Crystal record: Pd2Ni13 (P-1)

Pd2Ni13 was built from Pd2Cu13 (P-1) by replacing Cu by Ni.

How was it computed?
r2SCAN: meta-GGA DFT (our DFT code), gave the structure
HSE06: hybrid DFT (our DFT code), at the r2SCAN geometry
PBEsol: plane-wave DFT (our DFT code), relaxed for itself

Computing times, on virtual CPUs of a shared AMD EPYC server
Method | k-points | One run
r2SCAN (our DFT code) | 6×6×6 | 3.8 min on 8 CPUs
r2SCAN (VASP) | 6×6×6 | not given
PBEsol (our DFT code) | 6×6×6 | 3.2 min on 2 CPUs
HSE06 (our DFT code) | 6×6×6 | 5.4 min on 16 CPUs
One run is the wall time to compute the 15-atom cell from scratch, at fixed geometry with those k-points, plus any analysis of its bands, orbitals and charges, which differs between methods.

r2SCAN tends to overstate a metal's moments. HSE06 tends to make a metal's bands too wide and its moments too large, so a GGA is often nearer to measurement. The density of states is a broadened average over interpolated bands, and can be 20% or more from the value at the Fermi level itself. The spins were started parallel, and another order may lie lower.

Where are the atoms?
The crystal is triclinic (P-1). Its primitive cell in POSCAR format:
Pd2Ni13
1.0
0.5751 -5.5611 -0.0082
5.6317 0.0013 -0.0191
2.2677 -2.0117 5.3512
Ni Pd
13 2
Direct
0 0 0
0.0696 0.7441 0.3959
0.9304 0.2559 0.6041
0.2039 0.1911 0.2044
0.7961 0.8089 0.7956
0.2691 0.9408 0.5987
0.7309 0.0592 0.4013
0.3433 0.6727 0.9999
0.6567 0.3273 0.0001
0.3945 0.3956 0.3938
0.6055 0.6044 0.6062
0.4731 0.1283 0.7977
0.5269 0.8717 0.2023
0.1392 0.4665 0.792
0.8608 0.5335 0.208

What does the calculation predict?
Formation energy (eV/atom): r2SCAN gives 0.029, PBEsol gives 0.030
Spin moment per atom (μB): r2SCAN gives 0.71, HSE06 gives 0.79, PBEsol gives 0.60
Volume per atom (Å³): r2SCAN gives 11.19, PBEsol gives 11.02
Density of states within 0.4 eV of E_F (states/eV per atom): r2SCAN gives 1.18, HSE06 gives 0.33, PBEsol gives 1.49

It has no band gap in r2SCAN, and the states at the Fermi level are mainly Ni d. It has none in HSE06 either.

What is known of its stability?
At 0 K, the machine-learned potential PET-OMat-S finds no imaginary vibration at the zone centre. In r2SCAN it is unstable against its elements.